Relaxed structures: HfS2

The crystal structure of HfS2 was changed from P42/nmc to Fm-3m, P21/c or Pca21. The composition was held, and the atoms and the lattice relaxed within each structure's symmetry.

HfS2 (P21/c), relaxed in LDA (VASP):
{"group": "P2_1/c", "cell": {"a": 5.924, "b": 6.262, "c": 6.201, "beta": 98.71}, "sites": [["Hf", "4e", 0.2907, 0.0594, 0.1992], ["S", "4e", 0.0833, 0.1321, 0.8134], ["S", "4e", 0.4203, 0.7276, 0.9963]]}

HfS2 (Pca21), relaxed in LDA (VASP):
{"group": "Pca2_1", "cell": {"a": 6.272, "b": 5.923, "c": 6.022}, "sites": [["Hf", "4a", 0.0595, 0.2815, 0.2507], ["S", "4a", 0.1144, 0.0862, 0.862], ["S", "4a", 0.2478, 0.5703, 0.0003]]}
